Relaxed structures from a DFT study of As on Zr's site in HfZrO4 (Cmmm)

They can include metastable forms and reference structures, such as a clean host or a free molecule. Learned potentials proposed many of the starting structures, and made any amorphous part.

A periodic cell (AsHf12O48Zr11, charge +1), relaxed in r2SCAN:
72
Lattice="6.855 -6.8707 0 -6.855 -6.8707 0 0 0 -9.7154" pbc="T T T"
Hf -6.835 -6.871 -9.692
Hf -0.018 -6.87 -9.695
O 2.071 -6.871 -9.712
O 4.786 -6.872 -9.713
O -4.677 -6.872 -9.51
O -2.175 -6.873 -9.508
O -0.017 -12.415 -8.1
Zr 0.001 -10.305 -8.098
O 3.428 -9.045 -8.099
O -3.426 -8.797 -8.101
O 0.021 -8.195 -8.1
As -3.428 -6.88 -8.101
Zr 3.428 -6.875 -8.1
O 0.019 -5.547 -8.101
O -3.426 -4.945 -8.101
O 3.429 -4.698 -8.099
Zr 0 -3.434 -8.099
O -0.016 -1.328 -8.1
O -4.675 -6.872 -6.694
O -2.175 -6.873 -6.691
Hf -3.427 -10.264 -6.473
O -1.348 -10.291 -6.481
O 1.352 -10.322 -6.481
Hf -6.835 -6.871 -6.508
Hf -0.017 -6.871 -6.503
O 2.072 -6.871 -6.486
O 4.787 -6.872 -6.486
Hf -3.426 -3.487 -6.478
O -1.348 -3.452 -6.481
O 1.351 -3.422 -6.482
O 0.065 -12.431 -4.878
Zr 0.001 -10.306 -4.866
O 3.429 -9.002 -4.887
O -0.061 -8.184 -4.875
Zr -3.423 -6.874 -4.877
Zr 3.43 -6.875 -4.869
O -0.062 -5.559 -4.875
O -3.428 -4.783 -4.851
O 3.43 -4.743 -4.887
Zr 0.001 -3.436 -4.865
O 0.066 -1.312 -4.877
O -3.428 -8.961 -4.85
O -1.345 -10.341 -3.243
O 1.348 -10.274 -3.242
Hf 3.43 -10.292 -3.242
Hf -6.842 -6.872 -3.242
O -4.743 -6.871 -3.241
O -2.108 -6.872 -3.243
Hf -0.007 -6.871 -3.241
O 2.076 -6.872 -3.241
O 4.783 -6.872 -3.241
O 1.348 -3.47 -3.242
Hf 3.429 -3.453 -3.241
O -1.345 -3.402 -3.242
O 0.065 -12.431 -1.607
Zr 0.001 -10.306 -1.619
O -3.425 -8.962 -1.635
O 3.428 -9.002 -1.597
O -0.062 -8.184 -1.609
Zr -3.424 -6.873 -1.608
Zr 3.43 -6.875 -1.613
O -0.063 -5.559 -1.608
O -3.425 -4.783 -1.633
O 3.429 -4.743 -1.597
Zr 0.001 -3.435 -1.619
O 0.065 -1.312 -1.607
Hf -3.426 -10.263 -0.009
O -1.347 -10.291 -0.002
O 1.35 -10.323 -0.003
Hf -3.425 -3.486 -0.004
O -1.348 -3.452 -0.003
O 1.35 -3.421 -0.003

A periodic cell (AsHf12O48Zr11, charge -1), relaxed in r2SCAN:
72
Lattice="6.855 -6.8707 0 -6.855 -6.8707 0 0 0 -9.7154" pbc="T T T"
O -4.783 -6.929 -9.686
Hf -3.443 -3.46 -9.693
O 1.328 -3.444 -9.713
Hf -0.002 -0.011 -9.711
O -0.007 -12.422 -8.096
Zr -0.009 -10.31 -8.097
O -3.48 -8.979 -8.096
O 3.423 -8.957 -8.096
O 0.001 -8.202 -8.096
As -3.509 -6.987 -8.094
Zr 3.413 -6.866 -8.096
O -0.017 -5.556 -8.096
O -3.467 -4.691 -8.096
O 3.422 -4.743 -8.096
Zr -0.022 -3.449 -8.096
O -0.03 -1.336 -8.096
O -1.361 -10.302 -6.477
O 1.325 -10.296 -6.474
O -4.781 -6.929 -6.506
Hf -0.027 -6.881 -6.477
O 2.083 -6.865 -6.476
O 4.773 -6.865 -6.476
Hf -3.444 -3.459 -6.499
O -1.357 -3.438 -6.471
O 1.328 -3.444 -6.479
Hf 3.411 -3.432 -6.467
Hf -0.002 -0.011 -6.481
O -2.04 -6.919 -6.36
O 0.006 -12.422 -4.868
Zr -0.01 -10.304 -4.858
Zr -3.426 -6.872 -4.883
Zr 3.422 -6.885 -4.857
O 0.014 -5.546 -4.854
O -3.453 -4.756 -4.86
O 3.417 -4.761 -4.864
Zr -0.014 -3.445 -4.858
O -0.014 -1.329 -4.855
O -3.453 -8.999 -4.847
O 3.419 -8.98 -4.846
O 0.033 -8.206 -4.843
O -1.36 -10.311 -3.238
O 1.331 -10.325 -3.239
Hf 3.411 -10.309 -3.238
Hf -6.838 -6.87 -3.238
O -4.791 -6.88 -3.24
O -2.082 -6.878 -3.237
Hf -0.015 -6.87 -3.238
O 2.081 -6.859 -3.239
O 4.775 -6.859 -3.238
O -1.36 -3.451 -3.238
O 1.332 -3.439 -3.239
Hf 3.411 -3.444 -3.238
O 0.007 -12.422 -1.609
Zr -0.009 -10.304 -1.619
O -3.456 -8.999 -1.63
O 3.418 -8.98 -1.631
O 0.035 -8.206 -1.635
Zr -3.43 -6.872 -1.59
Zr 3.421 -6.885 -1.619
O 0.017 -5.546 -1.624
O -3.456 -4.756 -1.617
O 3.417 -4.761 -1.612
Zr -0.013 -3.445 -1.619
O -0.013 -1.33 -1.621
O -2.038 -6.919 -0.122
O -1.361 -10.301 -0.001
O 1.325 -10.296 -0.002
Hf -0.028 -6.881 -0.002
O 2.083 -6.866 0
O 4.773 -6.865 -0.001
O -1.357 -3.439 -0.007
Hf 3.411 -3.431 -0.01

A periodic cell (AsHf12O48Zr11, atomic moments summing to 0.9 μB), relaxed in r2SCAN:
72
Lattice="6.855 -6.8707 0 -6.855 -6.8707 0 0 0 -9.7154" pbc="T T T"
Hf -6.835 -6.872 -9.706
Hf -0.018 -6.872 -9.707
O -4.737 -6.875 -9.639
O -2.115 -6.875 -9.641
O -0.008 -12.417 -8.099
Zr 0.002 -10.307 -8.1
O 3.429 -9.009 -8.1
O -3.426 -8.918 -8.1
O 0.012 -8.197 -8.1
As -3.427 -6.879 -8.1
Zr 3.429 -6.872 -8.1
O 0.011 -5.547 -8.1
O -3.426 -4.821 -8.1
O 3.429 -4.732 -8.1
Zr 0.001 -3.437 -8.1
O -0.009 -1.327 -8.099
O -4.736 -6.874 -6.561
O -2.114 -6.875 -6.56
Hf -3.426 -10.279 -6.481
O -1.344 -10.302 -6.479
O 1.347 -10.312 -6.479
Hf -6.834 -6.872 -6.493
Hf -0.017 -6.872 -6.493
O 2.077 -6.871 -6.483
O 4.782 -6.871 -6.484
Hf -3.426 -3.468 -6.483
O -1.344 -3.441 -6.479
O 1.347 -3.431 -6.479
O 0.026 -12.423 -4.867
Zr 0.001 -10.307 -4.863
O -3.426 -8.979 -4.851
O 3.43 -8.99 -4.873
O -0.023 -8.192 -4.867
Zr -3.423 -6.872 -4.88
Zr 3.43 -6.873 -4.867
O -0.024 -5.552 -4.867
O -3.426 -4.765 -4.852
O 3.429 -4.754 -4.874
Zr 0.001 -3.437 -4.863
O 0.026 -1.321 -4.866
O -1.344 -10.324 -3.241
O 1.347 -10.292 -3.242
Hf 3.429 -10.294 -3.242
Hf -6.843 -6.871 -3.241
O -4.765 -6.872 -3.243
O -2.087 -6.872 -3.241
Hf -0.008 -6.872 -3.242
O 2.08 -6.871 -3.243
O 4.779 -6.871 -3.241
O 1.347 -3.453 -3.242
Hf 3.429 -3.451 -3.242
O -1.344 -3.421 -3.241
O 0.027 -12.423 -1.617
Zr 0.002 -10.307 -1.62
O -3.427 -8.979 -1.633
O 3.428 -8.99 -1.611
O -0.022 -8.191 -1.618
Zr -3.427 -6.872 -1.604
Zr 3.428 -6.873 -1.616
O -0.022 -5.552 -1.617
O -3.427 -4.765 -1.632
O 3.428 -4.754 -1.61
Zr 0.002 -3.436 -1.62
O 0.027 -1.321 -1.617
Hf -3.426 -10.278 -0.003
O -1.344 -10.302 -0.005
O 1.347 -10.312 -0.004
O 2.077 -6.871 0
O 4.782 -6.872 -0.001
Hf -3.426 -3.467 -0.001
O -1.344 -3.441 -0.005
O 1.347 -3.431 -0.004

A periodic cell (AsHf24O96Zr23, charge +1), relaxed in r2SCAN:
144
Lattice="-13.71 0 0 -6.855 -6.8707 9.7154 -6.855 6.8707 9.7154" pbc="T T T"
Hf -13.696 0 0.028
Hf -6.869 0 0.029
O -4.788 0 0.001
O -2.067 0 0.002
O -11.533 -0.001 0.22
O -9.032 -0.001 0.22
As -10.283 -0.005 1.619
Zr -3.428 0 1.619
O -11.532 -0.001 3.017
O -9.032 -0.001 3.019
O -15.777 -0.001 3.237
Hf -13.696 -0.001 3.211
Hf -6.868 0 3.21
O -4.788 0 3.238
O -13.659 -1.315 4.834
O -6.906 -1.315 4.834
Zr -10.282 -0.001 4.831
O -13.659 1.314 4.834
O -6.906 1.314 4.835
O -10.283 -2.095 4.859
O -3.427 -2.112 4.859
Zr -3.427 -0.001 4.852
O -10.283 2.093 4.859
O -3.427 2.111 4.859
O -11.616 -0.001 6.434
O -8.949 -0.001 6.433
O -12.364 -3.452 6.481
O -8.201 -3.451 6.481
Hf -17.137 -3.428 6.473
O -15.056 -3.42 6.473
Hf -10.282 -3.444 6.482
O -5.509 -3.42 6.473
O -15.788 0 6.472
Hf -13.705 0 6.466
Hf -6.859 0 6.467
O -4.776 0 6.472
Hf -17.137 3.427 6.472
O -15.056 3.419 6.473
Hf -10.282 3.442 6.481
O -5.508 3.418 6.473
O -12.364 3.451 6.481
O -8.201 3.451 6.481
O -13.761 -5.557 8.12
O -6.804 -5.556 8.12
O -17.137 -4.778 8.095
O -10.282 -4.76 8.095
Zr -13.715 -3.434 8.098
Zr -6.85 -3.434 8.098
O -17.138 -2.13 8.121
O -10.282 -2.11 8.086
O -13.704 -1.321 8.087
O -6.861 -1.321 8.087
Zr -17.137 -0.001 8.099
Zr -10.283 0 8.089
O -13.704 1.32 8.087
O -6.861 1.32 8.087
O -17.137 2.129 8.121
O -10.282 2.109 8.086
Zr -13.714 3.433 8.099
Zr -6.85 3.433 8.098
O -17.137 4.776 8.094
O -10.283 4.759 8.095
O -13.761 5.556 8.12
O -6.803 5.556 8.12
Hf -17.137 -3.48 9.714
O -19.217 -3.446 9.722
O -15.058 -3.445 9.722
O -12.364 -3.431 9.709
Hf -10.282 -3.431 9.715
O -8.201 -3.431 9.709
O -18.48 0 9.72
O -15.794 -0.001 9.72
Hf -13.704 0 9.712
O -11.626 0 9.706
O -8.939 -0.001 9.706
Hf -6.86 0 9.712
O -19.217 3.445 9.722
O -15.058 3.445 9.722
O -12.363 3.43 9.709
Hf -10.282 3.43 9.715
O -8.201 3.431 9.709
Hf -17.137 3.476 9.713
O -20.588 -5.543 11.335
O -13.688 -5.542 11.335
O -17.137 -4.946 11.335
O -10.282 -4.758 11.335
Zr -20.571 -3.428 11.335
Zr -13.704 -3.428 11.335
O -17.138 -2.17 11.335
O -10.282 -2.112 11.335
O -20.57 -1.32 11.335
O -13.705 -1.32 11.335
Zr -17.137 -0.001 11.334
Zr -10.282 0 11.335
O -20.57 1.319 11.335
O -13.705 1.319 11.335
O -10.282 2.111 11.335
O -17.137 2.168 11.335
Zr -20.571 3.428 11.335
Zr -13.704 3.428 11.335
O -10.283 4.757 11.335
O -17.138 4.947 11.334
O -20.587 5.542 11.335
O -13.687 5.542 11.335
O -19.217 -3.446 12.947
O -15.058 -3.445 12.947
O -18.48 0 12.95
O -19.217 3.445 12.948
O -15.058 3.445 12.947
Hf -17.137 -3.481 12.955
O -21.911 -3.431 12.96
O -12.363 -3.432 12.96
Hf -10.282 -3.431 12.954
O -22.649 -0.001 12.963
Hf -20.57 0 12.957
O -15.794 -0.001 12.95
Hf -13.705 0 12.957
O -11.626 0 12.963
O -21.911 3.431 12.96
O -12.364 3.43 12.96
Hf -10.282 3.43 12.954
Hf -17.137 3.476 12.957
O -17.137 -2.13 14.548
O -17.137 2.129 14.548
Zr -20.56 -3.434 14.571
Zr -13.714 -3.433 14.571
O -23.993 -2.11 14.583
O -20.57 -1.321 14.582
O -13.704 -1.321 14.582
Zr -23.993 0 14.58
Zr -17.137 -0.002 14.57
O -20.571 1.32 14.582
O -13.704 1.32 14.582
O -23.992 2.11 14.583
Zr -20.56 3.433 14.571
Zr -13.714 3.433 14.571
O -22.659 -0.001 16.235
Hf -20.57 0 16.203
O -18.486 0 16.197
O -15.789 -0.001 16.197
Hf -13.705 0 16.204
O -11.616 0 16.235
Zr -23.992 -0.001 17.837
Zr -17.137 -0.001 17.817

A periodic cell (AsHf24O96Zr23, charge -1), relaxed in r2SCAN:
144
Lattice="-13.71 0 0 -6.855 -6.8707 9.7154 -6.855 6.8707 9.7154" pbc="T T T"
As -10.422 -0.21 1.621
Zr -3.436 -0.008 1.619
O -11.622 -0.109 3.155
O -15.787 -0.007 3.244
Hf -13.723 -0.016 3.232
Hf -6.873 -0.008 3.238
O -4.759 -0.006 3.235
O -8.859 -0.075 3.437
Zr -10.277 -0.001 4.81
O -13.676 1.313 4.84
O -10.319 2.112 4.847
Zr -6.856 -3.431 4.86
O -10.32 -2.128 4.874
O -3.436 -2.119 4.863
O -13.709 -1.329 4.859
O -6.787 -1.337 4.881
Zr -3.443 -0.007 4.86
O -6.817 1.327 4.867
O -3.435 2.108 4.851
Zr -13.714 3.433 4.856
Zr -6.855 3.428 4.855
O -15.063 -3.451 6.482
O -5.516 -3.454 6.479
Hf -17.146 -3.443 6.494
O -12.37 -3.438 6.476
Hf -10.291 -3.438 6.484
O -8.207 -3.439 6.476
O -15.787 0.011 6.469
Hf -13.698 0.001 6.478
O -11.638 -0.007 6.503
O -8.936 -0.006 6.48
Hf -6.86 0 6.471
O -4.77 0.012 6.487
Hf -17.145 3.433 6.47
O -15.062 3.431 6.478
O -12.371 3.416 6.474
Hf -10.291 3.428 6.461
O -8.208 3.419 6.472
O -5.515 3.433 6.478
O -6.822 -5.557 8.114
O -13.669 -5.543 8.087
O -17.174 -4.758 8.107
O -10.29 -4.763 8.103
Zr -13.71 -3.443 8.099
Zr -6.859 -3.438 8.098
O -17.139 -2.102 8.075
O -10.284 -2.12 8.102
O -13.717 -1.325 8.095
O -6.855 -1.327 8.094
Zr -17.127 -0.02 8.094
Zr -10.284 -0.001 8.078
O -13.714 1.323 8.099
O -6.86 1.32 8.1
O -17.139 2.114 8.096
O -10.285 2.11 8.099
Zr -13.71 3.441 8.094
Zr -6.865 3.428 8.092
O -17.175 4.743 8.079
O -10.291 4.752 8.091
O -13.64 5.534 8.072
O -6.854 5.542 8.095
Hf -17.147 -3.453 9.749
O -19.235 -3.403 9.707
O -15.058 -3.433 9.706
O -12.369 -3.436 9.724
Hf -10.287 -3.44 9.718
O -8.206 -3.446 9.718
O -18.484 0.015 9.713
O -15.789 0.016 9.716
Hf -13.706 -0.004 9.715
O -11.63 -0.004 9.719
O -8.934 -0.005 9.718
Hf -6.857 -0.008 9.712
O -19.233 3.417 9.714
Hf -17.152 3.426 9.686
O -12.372 3.424 9.721
Hf -10.291 3.43 9.711
O -8.21 3.43 9.713
O -15.07 3.458 9.713
Hf -13.728 6.863 9.716
O -11.614 6.865 9.719
O -8.932 6.863 9.71
Hf -6.867 6.854 9.722
O -18.479 6.763 9.797
O -20.561 -5.557 11.335
O -13.727 -5.555 11.335
O -10.282 -4.764 11.335
O -17.194 -4.644 11.335
Zr -20.558 -3.442 11.335
Zr -13.73 -3.444 11.335
O -17.129 -2.06 11.335
O -10.281 -2.118 11.335
O -20.567 -1.328 11.335
O -13.718 -1.327 11.335
Zr -17.138 0.015 11.335
Zr -10.279 -0.003 11.335
O -20.572 1.316 11.335
O -13.718 1.323 11.335
O -17.131 2.146 11.334
O -10.283 2.11 11.335
Zr -20.575 3.421 11.335
Zr -13.725 3.435 11.334
O -17.235 4.78 11.335
O -10.284 4.751 11.335
O -20.603 5.531 11.335
O -13.703 5.542 11.334
Hf -17.147 -3.453 12.921
O -12.369 -3.436 12.945
O -12.372 3.424 12.948
O -21.916 -3.447 12.952
O -19.235 -3.402 12.962
O -15.058 -3.434 12.963
Hf -10.287 -3.441 12.951
O -22.644 -0.005 12.952
Hf -20.566 -0.008 12.957
O -18.484 0.015 12.957
O -15.789 0.017 12.954
Hf -13.706 -0.003 12.955
O -11.63 -0.003 12.95
O -21.92 3.43 12.957
O -19.233 3.417 12.956
Hf -17.152 3.425 12.984
Hf -10.291 3.429 12.959
O -15.07 3.458 12.956
O -17.138 -2.102 14.594
O -10.283 -2.12 14.567
O -20.565 -1.327 14.575
O -13.718 -1.325 14.574
Zr -23.994 -0.002 14.592
Zr -17.127 -0.02 14.576
O -20.57 1.32 14.57
O -13.715 1.323 14.57
O -17.139 2.114 14.574
O -10.285 2.11 14.571
Zr -20.575 3.428 14.577
O -22.645 -0.005 16.19
Hf -20.57 0 16.198
O -18.479 0.012 16.182
O -15.787 0.011 16.201
Hf -13.698 0.001 16.192
O -11.638 -0.006 16.166
Zr -17.153 -0.006 17.809
Zr -23.988 -0.002 17.86
O -22.567 -0.073 19.229

A periodic cell (AsHf24O96Zr23, atomic moments summing to 0.9 μB), relaxed in r2SCAN:
144
Lattice="-13.71 0 0 -6.855 -6.8707 9.7154 -6.855 6.8707 9.7154" pbc="T T T"
Hf -13.695 -0.001 0.014
Hf -6.871 0 0.014
O -4.779 0 0.001
O -2.076 -0.001 0.001
O -11.593 -0.003 0.094
O -8.971 -0.003 0.093
As -10.284 -0.008 1.62
Zr -3.427 0 1.619
O -11.593 -0.003 3.144
O -8.971 -0.004 3.147
O -15.785 -0.001 3.238
Hf -13.695 -0.001 3.225
Hf -6.87 -0.001 3.225
O -4.779 0 3.238
O -13.688 -1.322 4.847
O -6.877 -1.322 4.847
Zr -10.282 0 4.815
O -13.687 1.321 4.847
O -6.878 1.321 4.847
O -10.283 -2.106 4.858
O -3.427 -2.113 4.858
Zr -3.427 0 4.852
O -10.282 2.105 4.857
O -3.427 2.113 4.858
O -11.624 0 6.449
O -8.941 -0.001 6.449
Hf -17.137 -3.431 6.48
O -15.056 -3.429 6.476
O -12.364 -3.442 6.478
Hf -10.282 -3.44 6.474
O -8.201 -3.442 6.478
O -5.509 -3.429 6.476
O -15.788 0 6.475
Hf -13.704 0 6.47
Hf -6.861 0 6.47
O -4.776 0 6.474
Hf -17.137 3.431 6.479
O -15.056 3.429 6.476
O -12.364 3.442 6.478
Hf -10.282 3.44 6.474
O -8.201 3.442 6.478
O -5.509 3.428 6.476
O -13.732 -5.55 8.107
O -6.832 -5.55 8.107
O -17.137 -4.766 8.097
O -10.282 -4.758 8.096
Zr -13.711 -3.434 8.097
Zr -6.853 -3.434 8.097
O -17.137 -2.12 8.109
O -10.283 -2.113 8.09
O -13.707 -1.321 8.092
O -6.858 -1.321 8.092
Zr -17.137 -0.001 8.096
Zr -10.283 0 8.075
O -13.707 1.321 8.092
O -6.858 1.321 8.091
O -17.137 2.12 8.109
O -10.282 2.112 8.089
Zr -13.712 3.434 8.097
Zr -6.853 3.434 8.097
O -17.138 4.764 8.096
O -10.283 4.758 8.096
O -13.731 5.549 8.106
O -6.833 5.549 8.107
Hf -17.137 -3.466 9.72
O -19.22 -3.437 9.717
O -15.055 -3.437 9.716
O -12.364 -3.432 9.713
Hf -10.282 -3.432 9.714
O -8.201 -3.432 9.713
O -18.483 0.001 9.718
O -15.791 0 9.718
Hf -13.705 0 9.713
O -11.625 0 9.707
O -8.94 0 9.707
Hf -6.859 0 9.713
O -19.219 3.438 9.717
O -15.056 3.438 9.717
O -12.364 3.431 9.713
Hf -10.282 3.431 9.714
O -8.201 3.432 9.713
Hf -17.137 3.465 9.718
O -20.58 -5.546 11.335
O -13.695 -5.546 11.335
O -17.138 -4.828 11.335
O -10.282 -4.756 11.335
Zr -20.566 -3.433 11.335
Zr -13.709 -3.433 11.335
O -17.137 -2.138 11.335
O -10.282 -2.112 11.335
O -20.568 -1.321 11.334
O -13.706 -1.322 11.334
Zr -17.137 0.001 11.335
Zr -10.282 0 11.335
O -20.568 1.321 11.334
O -13.707 1.321 11.334
O -17.137 2.142 11.335
O -10.282 2.111 11.335
Zr -20.566 3.433 11.335
Zr -13.708 3.433 11.335
O -17.138 4.833 11.335
O -10.283 4.755 11.335
O -20.58 5.545 11.335
O -13.694 5.545 11.335
Hf -17.137 -3.466 12.949
O -21.911 -3.432 12.956
O -19.219 -3.438 12.953
O -15.055 -3.437 12.952
O -12.364 -3.432 12.956
Hf -10.282 -3.432 12.955
O -22.65 0 12.962
Hf -20.569 0 12.956
O -18.483 0.001 12.951
O -15.791 0 12.951
Hf -13.705 0 12.956
O -11.625 0 12.962
O -21.911 3.432 12.956
O -19.219 3.438 12.952
O -15.056 3.438 12.952
O -12.364 3.431 12.956
Hf -10.282 3.431 12.956
Hf -17.137 3.465 12.952
Zr -20.563 -3.434 14.572
Zr -13.712 -3.434 14.572
O -23.992 -2.113 14.58
O -17.137 -2.12 14.561
O -20.568 -1.322 14.577
O -13.707 -1.322 14.577
Zr -23.992 0 14.594
Zr -17.137 -0.001 14.573
O -20.568 1.321 14.577
O -13.707 1.321 14.578
O -23.992 2.112 14.58
O -17.137 2.12 14.56
Zr -20.563 3.434 14.573
Zr -13.712 3.434 14.573
O -22.65 -0.001 16.221
Hf -20.571 0 16.2
O -18.486 0 16.194
O -15.789 0 16.195
Hf -13.704 0 16.2
O -11.624 0 16.22
Zr -17.138 0 17.817
Zr -23.992 0 17.855

A periodic cell (AsHf12O48Zr11, charge +1), relaxed in HSE06:
72
Lattice="6.855 -6.8707 0 -6.855 -6.8707 0 0 0 -9.7154" pbc="T T T"
Hf -6.837 -6.87 -9.7
Hf -0.015 -6.871 -9.691
O 2.087 -6.872 -9.714
O 4.772 -6.873 -9.712
O -4.663 -6.872 -9.503
O -2.19 -6.872 -9.503
O -0.022 -12.413 -8.1
Zr 0.001 -10.308 -8.102
O 3.429 -9.037 -8.1
O -3.426 -8.781 -8.1
O 0.025 -8.206 -8.099
As -3.427 -6.876 -8.099
Zr 3.427 -6.874 -8.099
O 0.024 -5.538 -8.1
O -3.425 -4.956 -8.1
O 3.429 -4.708 -8.1
Zr 0.002 -3.435 -8.1
O -0.021 -1.33 -8.1
O -4.663 -6.872 -6.697
O -2.188 -6.872 -6.694
Hf -3.426 -10.262 -6.48
O -1.334 -10.29 -6.481
O 1.337 -10.324 -6.482
Hf -6.838 -6.87 -6.5
Hf -0.014 -6.871 -6.507
O 2.086 -6.872 -6.486
O 4.772 -6.873 -6.487
Hf -3.427 -3.489 -6.479
O -1.335 -3.452 -6.481
O 1.339 -3.42 -6.481
O 0.062 -12.422 -4.875
Zr 0.002 -10.307 -4.864
O -3.427 -8.954 -4.852
O 3.429 -8.996 -4.887
O -0.059 -8.19 -4.877
Zr -3.425 -6.873 -4.871
Zr 3.43 -6.874 -4.871
O -0.059 -5.553 -4.877
O -3.427 -4.792 -4.851
O 3.43 -4.747 -4.889
Zr 0.001 -3.437 -4.865
O 0.062 -1.321 -4.875
O -1.333 -10.34 -3.242
O 1.336 -10.272 -3.241
Hf 3.428 -10.292 -3.241
Hf -6.846 -6.871 -3.242
O -4.736 -6.873 -3.241
O -2.116 -6.873 -3.243
Hf -0.003 -6.872 -3.242
O 2.092 -6.871 -3.243
O 4.767 -6.872 -3.243
O 1.336 -3.472 -3.242
Hf 3.429 -3.453 -3.241
O -1.333 -3.403 -3.242
O 0.062 -12.422 -1.609
Zr 0.002 -10.306 -1.618
O -3.425 -8.953 -1.632
O 3.429 -8.995 -1.597
O -0.059 -8.19 -1.607
Zr -3.427 -6.872 -1.614
Zr 3.43 -6.874 -1.613
O -0.06 -5.554 -1.607
O -3.424 -4.792 -1.633
O 3.428 -4.748 -1.595
Zr 0.001 -3.437 -1.619
O 0.062 -1.321 -1.609
Hf -3.426 -10.261 -0.003
O -1.336 -10.29 -0.003
O 1.339 -10.324 -0.003
Hf -3.427 -3.489 -0.004
O -1.336 -3.452 -0.003
O 1.339 -3.419 -0.003

A periodic cell (AsHf12O48Zr11, net moment 1 μB), relaxed in HSE06:
72
Lattice="6.855 -6.8707 0 -6.855 -6.8707 0 0 0 -9.7154" pbc="T T T"
Hf -3.426 -10.273 -9.714
Hf -6.835 -6.872 -9.705
Hf -0.018 -6.872 -9.706
Hf -3.426 -3.472 -9.712
O -4.723 -6.875 -9.631
O -2.129 -6.875 -9.633
O -0.011 -12.41 -8.1
Zr 0.002 -10.307 -8.099
O 3.429 -9.002 -8.1
O -3.426 -8.9 -8.1
O 0.015 -8.205 -8.1
As -3.427 -6.879 -8.099
Zr 3.429 -6.872 -8.099
O 0.014 -5.54 -8.1
O -3.426 -4.838 -8.1
O 3.429 -4.739 -8.1
Zr 0.001 -3.436 -8.099
O -0.012 -1.334 -8.1
O -4.722 -6.874 -6.568
O -2.129 -6.875 -6.566
Hf -3.426 -10.273 -6.485
O -1.333 -10.3 -6.48
O 1.335 -10.313 -6.479
Hf -6.834 -6.872 -6.494
Hf -0.017 -6.872 -6.494
O 2.09 -6.872 -6.483
O 4.768 -6.871 -6.483
Hf -3.426 -3.472 -6.487
O -1.332 -3.443 -6.48
O 1.335 -3.43 -6.48
O 0.027 -12.417 -4.868
Zr 0.001 -10.307 -4.863
O -3.426 -8.97 -4.855
O 3.429 -8.986 -4.874
O -0.024 -8.198 -4.867
Zr -3.424 -6.872 -4.886
Zr 3.43 -6.873 -4.867
O -0.025 -5.546 -4.868
O -3.426 -4.775 -4.855
O 3.429 -4.758 -4.875
Zr 0.001 -3.436 -4.863
O 0.027 -1.327 -4.868
O -1.333 -10.323 -3.242
O 1.336 -10.293 -3.243
Hf 3.429 -10.298 -3.242
Hf -6.841 -6.872 -3.243
O -4.748 -6.872 -3.243
O -2.103 -6.872 -3.241
Hf -0.01 -6.871 -3.242
O 2.092 -6.871 -3.243
O 4.767 -6.871 -3.242
O 1.336 -3.452 -3.242
O -1.332 -3.422 -3.242
Hf 3.429 -3.446 -3.242
O 0.028 -12.417 -1.616
Zr 0.002 -10.307 -1.621
O -3.427 -8.97 -1.629
O 3.428 -8.986 -1.609
O -0.023 -8.198 -1.617
Zr -3.427 -6.872 -1.598
Zr 3.429 -6.873 -1.618
O -0.024 -5.546 -1.616
O -3.426 -4.775 -1.628
O 3.429 -4.757 -1.608
Zr 0.002 -3.436 -1.621
O 0.027 -1.327 -1.617
O -1.332 -10.3 -0.004
O 1.335 -10.314 -0.004
O 2.09 -6.871 -0.001
O 4.768 -6.871 -0.001
O -1.332 -3.443 -0.005
O 1.335 -3.43 -0.004

A periodic cell (AsHf12O48Zr11, charge -1), relaxed in HSE06:
72
Lattice="6.855 -6.8707 0 -6.855 -6.8707 0 0 0 -9.7154" pbc="T T T"
Hf 3.407 -10.316 -9.687
O 1.314 -3.446 -9.709
Hf -0.011 -0.017 -9.708
O -4.759 -6.975 -9.624
O -0.011 -12.417 -8.096
Zr -0.012 -10.306 -8.096
O -3.526 -8.95 -8.094
O 3.428 -8.92 -8.096
O -0.001 -8.208 -8.096
As -3.573 -7.073 -8.091
Zr 3.415 -6.855 -8.097
O -0.027 -5.553 -8.096
O 3.428 -4.731 -8.096
O -3.492 -4.63 -8.096
Zr -0.033 -3.46 -8.096
O -0.051 -1.348 -8.096
O -4.757 -6.976 -6.571
O -1.357 -10.29 -6.477
O 1.305 -10.288 -6.474
Hf 3.407 -10.315 -6.505
Hf -0.027 -6.885 -6.47
O 2.105 -6.856 -6.475
O 4.765 -6.857 -6.473
O -1.345 -3.44 -6.466
O 1.314 -3.447 -6.483
Hf 3.404 -3.442 -6.452
Hf -0.013 -0.017 -6.485
O -2.012 -6.948 -6.26
O 0.024 -12.418 -4.879
Zr -0.008 -10.302 -4.858
Zr -3.418 -6.868 -4.883
Zr 3.42 -6.888 -4.855
O -3.469 -4.761 -4.869
O 3.417 -4.763 -4.862
Zr -0.012 -3.446 -4.857
O -0.008 -1.334 -4.859
O -3.471 -8.995 -4.848
O 3.417 -8.965 -4.834
O 0.067 -8.217 -4.832
O 0.035 -5.534 -4.849
O -1.349 -10.313 -3.238
O 1.317 -10.334 -3.239
Hf 3.408 -10.313 -3.238
Hf -6.832 -6.868 -3.239
O -4.783 -6.88 -3.239
O -2.096 -6.876 -3.238
Hf -0.01 -6.869 -3.238
O 2.099 -6.847 -3.238
O 4.77 -6.847 -3.239
O -1.349 -3.456 -3.238
O 1.319 -3.435 -3.239
Hf 3.408 -3.438 -3.238
O 0.023 -12.418 -1.599
Zr -0.008 -10.302 -1.619
O -3.471 -8.995 -1.629
O 3.417 -8.965 -1.643
O 0.068 -8.218 -1.645
Zr -3.421 -6.868 -1.59
Zr 3.421 -6.888 -1.622
O 0.037 -5.534 -1.628
O -3.469 -4.761 -1.608
O 3.417 -4.763 -1.613
Zr -0.012 -3.446 -1.62
O -0.009 -1.335 -1.619
O -2.009 -6.947 -0.221
O -1.357 -10.289 0
O 1.305 -10.288 -0.002
Hf -0.027 -6.885 -0.007
O 2.106 -6.856 -0.003
O 4.765 -6.857 -0.003
O -1.345 -3.44 -0.011
Hf 3.404 -3.441 -0.024
